Relaxed structures: BaZnAsF

The amount of Al in BaZnAsF was varied, by putting it in place of one Zn atom in cells of 32 and 16 atoms. In each cell the atoms and the lattice relaxed.

Al substituting for Zn in BaZnAsF (P4/nmm), 12.5% Al, relaxed in PBEsol (GPAW):
{"group": "I-4m2", "cell": {"a": 8.501, "c": 18.591}, "sites": [["Al", "2c", 0, 0.5, 0.25], ["As", "8i", 0, 0.2506, 0.829], ["As", "8i", 0, 0.2527, 0.3262], ["Ba", "8i", 0, 0.2494, 0.0821], ["Ba", "8i", 0, 0.25, 0.5834], ["F", "2a", 0, 0, 0], ["F", "2b", 0, 0, 0.5], ["F", "4f", 0, 0.5, 0.5004], ["F", "8g", 0.2492, 0.2492, 0.5], ["Zn", "2d", 0, 0.5, 0.75], ["Zn", "4e", 0, 0, 0.2478], ["Zn", "8h", 0.2455, 0.2545, 0.75]]}

Al substituting for Zn in BaZnAsF (P4/nmm), 25% Al, relaxed in PBEsol (GPAW):
{"group": "I-42m", "cell": {"a": 6.068, "c": 18.364}, "sites": [["Al", "2a", 0, 0, 0], ["As", "8i", 0.2469, 0.2469, 0.0768], ["Ba", "8i", 0.2488, 0.2488, 0.3327], ["F", "4d", 0, 0.5, 0.25], ["F", "4e", 0, 0, 0.25], ["Zn", "2b", 0, 0, 0.5], ["Zn", "4c", 0, 0.5, 0]]}
